Relaxed structures: Bi2Si3O9

In Bi2Si3O9, one Bi atom in 4 was replaced by Ag or Hg. All runs used one cell of 28 atoms, in which the atoms and the lattice relaxed.

Bi2Si3O9 (P63/m), relaxed in r2SCAN+D3(BJ)-ATM:
{"group": "P6_3/m", "cell": {"a": 6.819, "c": 9.446}, "sites": [["Bi", "4f", "1/3", "2/3", 0.0281], ["O", "6h", 0.057, 0.8096, 0.25], ["O", "12i", 0.0786, 0.6627, 0.6077], ["Si", "6h", 0.0659, 0.7859, 0.75]]}

Ag substituting for Bi in Bi2Si3O9 (P63/m), 1 in 4, spin-polarized, relaxed in r2SCAN:
{"group": "P3", "cell": {"a": 6.755, "c": 9.632}, "sites": [["Ag", "1b", "1/3", "2/3", 0.0052], ["Bi", "1b", "1/3", "2/3", 0.4708], ["Bi", "1c", "2/3", "1/3", 0.5236], ["Bi", "1c", "2/3", "1/3", 0.9839], ["O", "3d", 0.0463, 0.8011, 0.2505], ["O", "3d", 0.0632, 0.6617, 0.8945], ["O", "3d", 0.0776, 0.6561, 0.6112], ["O", "3d", 0.2495, 0.0551, 0.7468], ["O", "3d", 0.4135, 0.0695, 0.3917], ["O", "3d", 0.4177, 0.0581, 0.1125], ["Si", "3d", 0.0632, 0.7823, 0.7486], ["Si", "3d", 0.2777, 0.0531, 0.2498]]}

Ag substituting for Bi in Bi2Si3O9 (P63/m), 1 in 4, spin-polarized, relaxed in PBEsol:
{"group": "P3", "cell": {"a": 6.711, "c": 9.727}, "sites": [["Ag", "1b", "1/3", "2/3", 0.0043], ["Bi", "1b", "1/3", "2/3", 0.4717], ["Bi", "1c", "2/3", "1/3", 0.5232], ["Bi", "1c", "2/3", "1/3", 0.9832], ["O", "3d", 0.0429, 0.7958, 0.2506], ["O", "3d", 0.0566, 0.6546, 0.8948], ["O", "3d", 0.0702, 0.6488, 0.612], ["O", "3d", 0.2517, 0.0516, 0.747], ["O", "3d", 0.4142, 0.063, 0.3907], ["O", "3d", 0.417, 0.0506, 0.1119], ["Si", "3d", 0.0589, 0.7772, 0.7496], ["Si", "3d", 0.2781, 0.0489, 0.2493]]}

Ag substituting for Bi in Bi2Si3O9 (P63/m), 1 in 4, spin-polarized, relaxed in r2SCAN+D3(BJ)-ATM:
{"group": "P3", "cell": {"a": 6.729, "c": 9.575}, "sites": [["Ag", "1b", "1/3", "2/3", 0.0079], ["Bi", "1b", "1/3", "2/3", 0.4682], ["Bi", "1c", "2/3", "1/3", 0.5265], ["Bi", "1c", "2/3", "1/3", 0.9813], ["O", "3d", 0.0467, 0.8004, 0.2502], ["O", "3d", 0.0635, 0.6615, 0.8953], ["O", "3d", 0.0777, 0.6556, 0.6104], ["O", "3d", 0.2507, 0.0557, 0.7467], ["O", "3d", 0.4138, 0.0698, 0.3926], ["O", "3d", 0.4185, 0.0573, 0.1119], ["Si", "3d", 0.064, 0.7823, 0.7486], ["Si", "3d", 0.2785, 0.0535, 0.2498]]}

Hg substituting for Bi in Bi2Si3O9 (P63/m), 1 in 4, spin-polarized, relaxed in r2SCAN:
{"group": "P3", "cell": {"a": 6.732, "c": 9.746}, "sites": [["Bi", "1b", "1/3", "2/3", 0.4796], ["Bi", "1c", "2/3", "1/3", 0.5216], ["Bi", "1c", "2/3", "1/3", 0.9814], ["Hg", "1b", "1/3", "2/3", 0.0178], ["O", "3d", 0.0322, 0.6351, 0.8903], ["O", "3d", 0.0473, 0.8009, 0.2496], ["O", "3d", 0.0622, 0.6448, 0.6121], ["O", "3d", 0.2426, 0.0365, 0.7454], ["O", "3d", 0.4137, 0.0677, 0.3897], ["O", "3d", 0.4199, 0.0614, 0.1136], ["Si", "3d", 0.0423, 0.7681, 0.7496], ["Si", "3d", 0.2789, 0.0543, 0.2497]]}

Hg substituting for Bi in Bi2Si3O9 (P63/m), 1 in 4, spin-polarized, relaxed in PBEsol:
{"group": "P3", "cell": {"a": 6.706, "c": 9.859}, "sites": [["Bi", "1b", "1/3", "2/3", 0.4812], ["Bi", "1c", "2/3", "1/3", 0.519], ["Bi", "1c", "2/3", "1/3", 0.9836], ["Hg", "1b", "1/3", "2/3", 0.0134], ["O", "3d", 0.0271, 0.6292, 0.8897], ["O", "3d", 0.0421, 0.7952, 0.2508], ["O", "3d", 0.0542, 0.6382, 0.6126], ["O", "3d", 0.2436, 0.0328, 0.7457], ["O", "3d", 0.4138, 0.059, 0.3888], ["O", "3d", 0.4174, 0.0521, 0.1137], ["Si", "3d", 0.0379, 0.7639, 0.7501], ["Si", "3d", 0.278, 0.0481, 0.2496]]}

Hg substituting for Bi in Bi2Si3O9 (P63/m), 1 in 4, spin-polarized, relaxed in r2SCAN+D3(BJ)-ATM:
{"group": "P3", "cell": {"a": 6.709, "c": 9.695}, "sites": [["Bi", "1b", "1/3", "2/3", 0.4766], ["Bi", "1c", "2/3", "1/3", 0.5244], ["Bi", "1c", "2/3", "1/3", 0.9793], ["Hg", "1b", "1/3", "2/3", 0.0213], ["O", "3d", 0.0336, 0.6352, 0.8906], ["O", "3d", 0.0481, 0.8006, 0.2497], ["O", "3d", 0.0632, 0.6453, 0.611], ["O", "3d", 0.2439, 0.0377, 0.7452], ["O", "3d", 0.4143, 0.0684, 0.3906], ["O", "3d", 0.4204, 0.0616, 0.1131], ["Si", "3d", 0.0438, 0.7685, 0.7493], ["Si", "3d", 0.2797, 0.0553, 0.2499]]}
